Relaxed structures: HfSiO

In HfSiO, one O atom in 8 was replaced by N or Se. All runs used one cell of 24 atoms, in which the atoms and the lattice relaxed.

N substituting for O in HfSiO (P4/nmm), 1 in 8, relaxed in PBEsol (Quantum ESPRESSO):
{"group": "I4mm", "cell": {"a": 6.516, "c": 14.381}, "sites": [["Hf", "2a", 0, 0, 0.158], ["Hf", "2a", 0, 0, 0.656], ["Hf", "4b", 0, 0.5, 0.1542], ["Hf", "8c", 0.2442, 0.2442, 0.3445], ["N", "2a", 0, 0, 0.3082], ["O", "2a", 0, 0, 0.8037], ["O", "4b", 0, 0.5, 0.3049], ["O", "8c", 0.2476, 0.2476, 0.694], ["Si", "8d", 0, 0.2498, 0.9993], ["Si", "8d", 0, 0.2501, 0.5011]]}

Se substituting for O in HfSiO (P4/nmm), 1 in 8, relaxed in PBEsol (Quantum ESPRESSO):
24
Lattice="0 6.669 0 -6.9773 0 0.1608 3.3149 3.3345 7.1384" pbc="T T T"
Si 0.02 6.674 0.114
Si -5.287 1.707 0.205
Si -3.558 3.339 0.181
Si -5.287 4.972 0.205
Hf -4.758 6.674 2.134
Hf -1.879 3.339 2.317
Hf -1.714 6.674 2.283
Hf -5.638 3.339 2.446
O -3.196 1.487 2.883
O -3.196 5.192 2.883
O -0.374 1.98 2.964
O -0.374 4.699 2.964
O -4.79 3.339 4.308
Se 1.445 6.674 4.353
O -2.041 3.339 4.543
O -1.848 6.674 4.538
Hf -3.549 4.932 5.048
Hf -3.549 8.416 5.048
Hf -0.481 5.027 5.065
Hf -0.481 8.32 5.065
Si -0.113 3.339 7.095
Si 1.556 4.995 7.108
Si 3.224 6.674 7.093
Si 1.556 8.352 7.108
